Relaxed structures: Zr3Ag

In Zr3Ag, every Zr atom was replaced by Nb, Hf or Ta. Each began in the structure of Zr3Ag, and the atoms and the lattice relaxed within its symmetry.

Zr3Ag (Pm-3m), relaxed in PBEsol (our DFT code):
{"group": "Pm-3m", "cell": {"a": 4.343}, "sites": [["Ag", "1a", 0, 0, 0], ["Zr", "3c", 0, 0.5, 0.5]]}

Zr3Ag (Pm-3m), relaxed in PBE (VASP):
{"group": "Pm-3m", "cell": {"a": 4.409}, "sites": [["Ag", "1a", 0, 0, 0], ["Zr", "3c", 0, 0.5, 0.5]]}

Nb3Ag (Pm-3m), unstable to distortion according to a learned potential, relaxed in PBEsol (our DFT code):
{"group": "Pm-3m", "cell": {"a": 4.104}, "sites": [["Ag", "1a", 0, 0, 0], ["Nb", "3c", 0, 0.5, 0.5]]}

Nb3Ag (Pm-3m), unstable to distortion according to a learned potential, relaxed in PBE (VASP):
{"group": "Pm-3m", "cell": {"a": 4.167}, "sites": [["Ag", "1a", 0, 0, 0], ["Nb", "3c", 0, 0.5, 0.5]]}

Nb3Ag (Pm-3m), unstable to distortion according to a learned potential, relaxed in r2SCAN (our DFT code):
{"group": "Pm-3m", "cell": {"a": 4.141}, "sites": [["Ag", "1a", 0, 0, 0], ["Nb", "3c", 0, 0.5, 0.5]]}

Hf3Ag (Pm-3m), relaxed in PBEsol (our DFT code):
{"group": "Pm-3m", "cell": {"a": 4.305}, "sites": [["Ag", "1a", 0, 0, 0], ["Hf", "3c", 0, 0.5, 0.5]]}

Hf3Ag (Pm-3m), relaxed in PBE (VASP):
{"group": "Pm-3m", "cell": {"a": 4.366}, "sites": [["Ag", "1a", 0, 0, 0], ["Hf", "3c", 0, 0.5, 0.5]]}

Hf3Ag (Pm-3m), relaxed in r2SCAN (our DFT code):
{"group": "Pm-3m", "cell": {"a": 4.351}, "sites": [["Ag", "1a", 0, 0, 0], ["Hf", "3c", 0, 0.5, 0.5]]}

Ta3Ag (Pm-3m), relaxed in PBEsol (our DFT code):
{"group": "Pm-3m", "cell": {"a": 4.109}, "sites": [["Ag", "1a", 0, 0, 0], ["Ta", "3c", 0, 0.5, 0.5]]}

Ta3Ag (Pm-3m), relaxed in PBE (VASP):
{"group": "Pm-3m", "cell": {"a": 4.159}, "sites": [["Ag", "1a", 0, 0, 0], ["Ta", "3c", 0, 0.5, 0.5]]}

Ta3Ag (Pm-3m), relaxed in r2SCAN (our DFT code):
{"group": "Pm-3m", "cell": {"a": 4.137}, "sites": [["Ag", "1a", 0, 0, 0], ["Ta", "3c", 0, 0.5, 0.5]]}

Nb3Ag (Pm-3m), held on the lattice of Zr3Ag, relaxed in PBEsol (our DFT code):
{"group": "Pm-3m", "cell": {"a": 4.343}, "sites": [["Ag", "1a", 0, 0, 0], ["Nb", "3c", 0, 0.5, 0.5]]}

Nb3Ag (Pm-3m), held on the lattice of Zr3Ag, relaxed in PBE (VASP):
{"group": "Pm-3m", "cell": {"a": 4.409}, "sites": [["Ag", "1a", 0, 0, 0], ["Nb", "3c", 0, 0.5, 0.5]]}

Nb3Ag (Pm-3m), held on the lattice of Zr3Ag, relaxed in r2SCAN (our DFT code):
{"group": "Pm-3m", "cell": {"a": 4.399}, "sites": [["Ag", "1a", 0, 0, 0], ["Nb", "3c", 0, 0.5, 0.5]]}
